Crystal record: Hf4BNS2 (P-3m1)

This crystal was derived from Ti4BNS2 (P-3m1; itself made from Nb2SC by substitution) by replacing Ti by Hf.

Method
VASP relaxed the cell in PBEsol, with PBE PAW potentials (B, N, S, Hf_pv), a 520 eV cutoff, Gaussian smearing of 0.1 eV. A copy was also relaxed with the machine-learned potential PET-OMat-S.

Computing times, on virtual CPUs of a shared server
Method | k-points | One run
PBEsol (VASP) | 13×13×3 | 2.6 min on 1 CPU
r2SCAN (VASP) | 13×13×3 | 5 min on 2 CPUs
PET-OMat-S | n/a | under 1 s on 1 CPU
One run is the wall time to compute the 8-atom cell from scratch, at fixed geometry with those k-points, plus any analysis of its bands, orbitals and charges, which differs between methods.

The density of states is a broadened average over interpolated bands, and can be 20% or more from the value at the Fermi level itself. The orbitals' densities at the program's own Fermi level add up to more than the PBEsol density of states. Two such values in three are over 10% too low, and some by half. The formation energy's elemental references include the S8 molecule.

Structure
The crystal is trigonal (P-3m1). Its primitive cell in POSCAR format:
Hf4BNS2
1.0
3.3744 0 0
-1.6872 2.9223 0
0 0 11.853
B N S Hf
1 1 2 4
Direct
0 0 0
0 0 0.5
0.3333 0.6667 0.7431
0.6667 0.3333 0.2569
0.6667 0.3333 0.8935
0.3333 0.6667 0.4037
0.3333 0.6667 0.1065
0.6667 0.3333 0.5963

Properties
Method | Formation energy (eV/atom) | Volume per atom (Å³) | Bulk modulus (GPa) | Density of states at E_F (states/eV per atom)
PBEsol | −1.517 | 14.61 | n/a | 0.12
PET-OMat-S | −1.380 | 15.19 | 156 | n/a

It has no band gap in PBEsol, and the states at the Fermi level are mainly Hf d.

Stability
At 0 K, PET-OMat-S finds no imaginary vibration in a supercell of 32 atoms.